Computed properties of Sn3Te4 (P21/c)

This crystal was built from Sn3O4 (P21/c) by replacing O by Te.

Structure relaxed by r2SCAN+rVV10 in our DFT code. Also run on that structure: LDA (VASP). Relaxed separately: rVV10 (our DFT code).

Computing times, on virtual CPUs of a shared AMD EPYC server
Method | k-points | One run
r2SCAN+rVV10 (our DFT code) | 3×5×4 | 72 s on 2 CPUs
r2SCAN+rVV10 (VASP) | 3×5×4 | not given
rVV10 (our DFT code) | 3×5×4 | 42 s on 2 CPUs
LDA (VASP) | 3×5×4 | not given
r2SCAN (our DFT code) | 3×5×4 | 47 s on 2 CPUs
MS0 (VASP) | 3×5×4 | not given
HSE06 (VASP) | 2×3×3 | not given
N12-SX (VASP) | 2×3×3 | not given
One run is the wall time to compute the 14-atom cell from scratch, at fixed geometry with those k-points, plus any analysis of its bands, orbitals and charges, which differs between methods.

An atom moved by 1.2 Å as the cell relaxed, so its bonds may not be those that it was built with. The cell's proportions changed by 66% as it relaxed. A machine-learned potential finds that this structure, once disturbed, distorts and gains at least 5 meV per atom. The density of states is a broadened average over interpolated bands, and can be 20% or more from the value at the Fermi level itself.

The crystal is monoclinic (P21/c). Its primitive cell in POSCAR format:
Sn3Te4
1.0
7.4904 0 -0.076
0 7.357 0
-0.3424 0 8.3537
Te Sn
8 6
Direct
0.1804 0.2759 0.7792
0.8196 0.7241 0.2208
0.8196 0.7759 0.7208
0.1804 0.2241 0.2792
0.3234 0.7564 0.4898
0.6766 0.2436 0.5102
0.6766 0.2564 0.0102
0.3234 0.7436 0.9898
0 0 0
0 0.5 0.5
0.482 0.0157 0.7589
0.518 0.9843 0.2411
0.518 0.5157 0.7411
0.482 0.4843 0.2589

Property | Method and value
Formation energy (eV/atom) | r2SCAN+rVV10 gives −0.166, rVV10 gives −0.153
Volume per atom (Å³) | r2SCAN+rVV10 gives 32.87, rVV10 gives 34.74
Bulk modulus (GPa) | rVV10 gives 31
Density of states within 0.4 eV of E_F (states/eV per atom) | r2SCAN+rVV10 gives 0.45, rVV10 gives 0.56, LDA gives 0.51
Shear modulus (GPa) | rVV10 gives 13
Highest phonon at Γ (cm⁻¹) | rVV10 gives 145

It has no band gap in r2SCAN+rVV10, and the states at the Fermi level are mainly Te p and Sn s.

At 0 K, rVV10 finds a vibration that is very soft or unstable.